Relaxed structures: AgAl

One point defect at a time was put into AgAl: Al vacancy; Al-on-Ag antisite. The perfect cell has 36 atoms. Its lattice was held, and the atoms relaxed.

AgAl (P-6m2), relaxed in LDA (GPAW):
{"group": "P-6m2", "cell": {"a": 2.895, "c": 4.327}, "sites": [["Ag", "1c", "1/3", "2/3", 0], ["Al", "1b", 0, 0, 0.5]]}

A neutral Al vacancy in AgAl (P-6m2), 36-atom cell, relaxed in LDA (GPAW):
{"group": "P-6m2", "cell": {"a": 8.686, "c": 8.654}, "sites": [["Ag", "6n", 0.1119, 0.2237, 0.2523], ["Ag", "6n", 0.1126, 0.5563, 0.2502], ["Ag", "6n", 0.4439, 0.222, 0.25], ["Al", "1a", 0, 0, 0], ["Al", "1b", 0, 0, 0.5], ["Al", "1c", "1/3", "2/3", 0], ["Al", "1e", "2/3", "1/3", 0], ["Al", "1f", "2/3", "1/3", 0.5], ["Al", "6l", 0, 0.3341, 0], ["Al", "6m", 0.006, 0.3426, 0.5]]}

A neutral Al-on-Ag antisite in AgAl (P-6m2), 36-atom cell, relaxed in LDA (GPAW):
{"group": "P-6m2", "cell": {"a": 8.686, "c": 8.654}, "sites": [["Ag", "1b", 0, 0, 0.5], ["Ag", "1c", "1/3", "2/3", 0], ["Ag", "1d", "1/3", "2/3", 0.5], ["Ag", "1e", "2/3", "1/3", 0], ["Ag", "1f", "2/3", "1/3", 0.5], ["Ag", "6l", 0.3317, 0.0008, 0], ["Ag", "6m", 0.0003, 0.334, 0.5], ["Al", "1a", 0, 0, 0], ["Al", "6n", 0.2221, 0.4441, 0.2492], ["Al", "6n", 0.2222, 0.1111, 0.2526], ["Al", "6n", 0.5554, 0.1107, 0.2497]]}
